AuSbV2O7 (C2)

The starting structure is that of Cd2V2O7 (C2/m), with Cd replaced by equal parts of Au and Sb in one ordered arrangement.

The geometry is from PBEsol (VASP, 520 eV cutoff) under symmetry constraints. Single-point runs followed with the hybrid HSE06 (VASP) and local-orbital LDA+U (SIESTA; U = 3 eV on V 3d). Values from the machine-learned potential PET-MAD-S 1.6+D3(BJ) follow a separate relaxation.

Computing times, on virtual CPUs of a shared server
Method | k-points | One run
PBEsol (VASP) | 5×5×5 | not given
LDA+U (SIESTA) | 5×5×5 | 75 s on 4 CPUs
mBJ (VASP) | 5×5×5 | not given
HSE06 (VASP) | 3×3×3 | not given
PET-MAD-S 1.6+D3(BJ) | n/a | under 1 s on 1 CPU
One run is the wall time to compute the 11-atom cell from scratch, at fixed geometry with those k-points, plus any analysis of its bands, orbitals and charges, which differs between methods.

The HSE06 k-mesh misses a band edge, which was reached by a step of 0.14 eV along the PBEsol bands.

Band gap (eV): PBEsol gives 1.79, HSE06 gives 2.81, LDA+U gives 1.97
Formation energy (eV/atom): PBEsol gives −1.779
Volume per atom (Å³): PBEsol gives 14.78, PET-MAD-S 1.6+D3(BJ) gives 14.28
Bulk modulus (GPa): PET-MAD-S 1.6+D3(BJ) gives 36

In PBEsol the gap is indirect; the conduction edge is mainly V d.

At 0 K, PET-MAD-S 1.6+D3(BJ) finds no imaginary vibration in a supercell of 22 atoms.

The crystal is monoclinic (C2). Its primitive cell in POSCAR format:
AuSbV2O7
1.0
-5.7037 0.0003 0.0001
0.9666 -5.6212 0.0001
0.7517 0.8919 5.0714
O V Sb Au
7 2 1 1
Direct
0.8955 0.5732 0.2954
0.4268 0.1045 0.7046
0.106 0.4086 0.8109
0.5914 0.894 0.1891
0.0122 0.9878 0
0.6487 0.5798 0.7676
0.4202 0.3513 0.2324
0.2429 0.2103 0.9342
0.7897 0.7571 0.0658
0.6979 0.3021 0.5
0.1686 0.8314 0.5

V has 4 O at 1.63 to 1.81 Å; Sb has 6 O at 2.04 to 2.56 Å.